Relaxed structures: CaAu2Ag2

In CaAu2Ag2, every Au atom was replaced by Cu, Zn or Cd. Each began in the structure of CaAu2Ag2, and the atoms and the lattice relaxed within its symmetry.

CaAu2Ag2 (I4/mmm), relaxed in PBEsol (our DFT code):
{"group": "I4/mmm", "cell": {"a": 3.959, "c": 13.176}, "sites": [["Ag", "4d", 0, 0.5, 0.25], ["Au", "4e", 0, 0, 0.399], ["Ca", "2a", 0, 0, 0]]}

CaAu2Ag2 (I4/mmm), relaxed in MS-B86bl (VASP):
{"group": "I4/mmm", "cell": {"a": 4.054, "c": 13.046}, "sites": [["Ag", "4d", 0, 0.5, 0.25], ["Au", "4e", 0, 0, 0.3982], ["Ca", "2a", 0, 0, 0]]}

CaAu2Ag2 (I4/mmm), relaxed in optB88-vdW (SIESTA):
{"group": "I4/mmm", "cell": {"a": 4.035, "c": 13.524}, "sites": [["Ag", "4d", 0, 0.5, 0.25], ["Au", "4e", 0, 0, 0.3997], ["Ca", "2a", 0, 0, 0]]}

CaCu2Ag2 (I4/mmm), relaxed in PBEsol (our DFT code):
{"group": "I4/mmm", "cell": {"a": 4.027, "c": 11.188}, "sites": [["Ag", "4d", 0, 0.5, 0.25], ["Ca", "2a", 0, 0, 0], ["Cu", "4e", 0, 0, 0.3968]]}

CaCu2Ag2 (I4/mmm), relaxed in MS-B86bl (VASP):
{"group": "I4/mmm", "cell": {"a": 4.127, "c": 11.085}, "sites": [["Ag", "4d", 0, 0.5, 0.25], ["Ca", "2a", 0, 0, 0], ["Cu", "4e", 0, 0, 0.3946]]}

CaCu2Ag2 (I4/mmm), relaxed in optB88-vdW (SIESTA):
{"group": "I4/mmm", "cell": {"a": 4.146, "c": 11.189}, "sites": [["Ag", "4d", 0, 0.5, 0.25], ["Ca", "2a", 0, 0, 0], ["Cu", "4e", 0, 0, 0.3967]]}

CaZn2Ag2 (I4/mmm), relaxed in MS-B86bl (VASP):
{"group": "I4/mmm", "cell": {"a": 4.322, "c": 10.948}, "sites": [["Ag", "4d", 0, 0.5, 0.25], ["Ca", "2a", 0, 0, 0], ["Zn", "4e", 0, 0, 0.388]]}

CaZn2Ag2 (I4/mmm), relaxed in optB88-vdW (SIESTA):
{"group": "I4/mmm", "cell": {"a": 4.258, "c": 11.282}, "sites": [["Ag", "4d", 0, 0.5, 0.25], ["Ca", "2a", 0, 0, 0], ["Zn", "4e", 0, 0, 0.3917]]}

CaCd2Ag2 (I4/mmm), unstable to distortion according to a learned potential, relaxed in PBEsol (our DFT code):
{"group": "I4/mmm", "cell": {"a": 4.221, "c": 12.641}, "sites": [["Ag", "4d", 0, 0.5, 0.25], ["Ca", "2a", 0, 0, 0], ["Cd", "4e", 0, 0, 0.3914]]}

CaCd2Ag2 (I4/mmm), unstable to distortion according to a learned potential, relaxed in MS-B86bl (VASP):
{"group": "I4/mmm", "cell": {"a": 4.375, "c": 12.468}, "sites": [["Ag", "4d", 0, 0.5, 0.25], ["Ca", "2a", 0, 0, 0], ["Cd", "4e", 0, 0, 0.3889]]}

CaCd2Ag2 (I4/mmm), unstable to distortion according to a learned potential, relaxed in optB88-vdW (SIESTA):
{"group": "I4/mmm", "cell": {"a": 4.312, "c": 12.801}, "sites": [["Ag", "4d", 0, 0.5, 0.25], ["Ca", "2a", 0, 0, 0], ["Cd", "4e", 0, 0, 0.3921]]}

CaCd2Ag2 (I4/mmm), held on the lattice of CaAu2Ag2, relaxed in r2SCAN (our DFT code):
{"group": "I4/mmm", "cell": {"a": 3.994, "c": 13.352}, "sites": [["Ag", "4d", 0, 0.5, 0.25], ["Ca", "2a", 0, 0, 0], ["Cd", "4e", 0, 0, 0.395]]}

CaCd2Ag2 (I4/mmm), held on the lattice of CaAu2Ag2, relaxed in PBEsol (our DFT code):
{"group": "I4/mmm", "cell": {"a": 3.959, "c": 13.176}, "sites": [["Ag", "4d", 0, 0.5, 0.25], ["Ca", "2a", 0, 0, 0], ["Cd", "4e", 0, 0, 0.3953]]}

CaCd2Ag2 (I4/mmm), held on the lattice of CaAu2Ag2, relaxed in MS-B86bl (VASP):
{"group": "I4/mmm", "cell": {"a": 4.054, "c": 13.044}, "sites": [["Ag", "4d", 0, 0.5, 0.25], ["Ca", "2a", 0, 0, 0], ["Cd", "4e", 0, 0, 0.3943]]}

CaCd2Ag2 (I4/mmm), held on the lattice of CaAu2Ag2, relaxed in optB88-vdW (SIESTA):
{"group": "I4/mmm", "cell": {"a": 4.035, "c": 13.522}, "sites": [["Ag", "4d", 0, 0.5, 0.25], ["Ca", "2a", 0, 0, 0], ["Cd", "4e", 0, 0, 0.3962]]}
